Relaxed structures: Si3N4

A uniaxial stress strained Si3N4 along [001]. Positive strain is tensile. The atoms and the rest of the lattice relaxed, so that the only stress is the imposed one.

Si3N4 (I-43d), +0.8% uniaxial strain along [001], relaxed in PBE (VASP):
{"group": "I-42d", "cell": {"a": 6.47, "c": 6.54}, "sites": [["N", "16e", 0.0311, 0.2185, 0.8432], ["Si", "4a", 0, 0, 0], ["Si", "8d", 0.1244, 0.75, 0.625]]}

Si3N4 (I-43d), +1.6% uniaxial strain along [001], relaxed in PBE (VASP):
{"group": "I-42d", "cell": {"a": 6.453, "c": 6.592}, "sites": [["N", "16e", 0.0307, 0.2184, 0.8428], ["Si", "4a", 0, 0, 0], ["Si", "8d", 0.1238, 0.75, 0.625]]}

Si3N4 (I-43d), +2.4% uniaxial strain along [001], relaxed in PBE (VASP):
{"group": "I-42d", "cell": {"a": 6.435, "c": 6.644}, "sites": [["N", "16e", 0.0304, 0.2183, 0.8425], ["Si", "4a", 0, 0, 0], ["Si", "8d", 0.1232, 0.75, 0.625]]}

Si3N4 (I-43d), +2.4% uniaxial strain along [001], other dimensions held, relaxed in PBE (VASP):
{"group": "I-42d", "cell": {"a": 6.488, "c": 6.644}, "sites": [["N", "16e", 0.0314, 0.2177, 0.8421], ["Si", "4a", 0, 0, 0], ["Si", "8d", 0.1237, 0.75, 0.625]]}
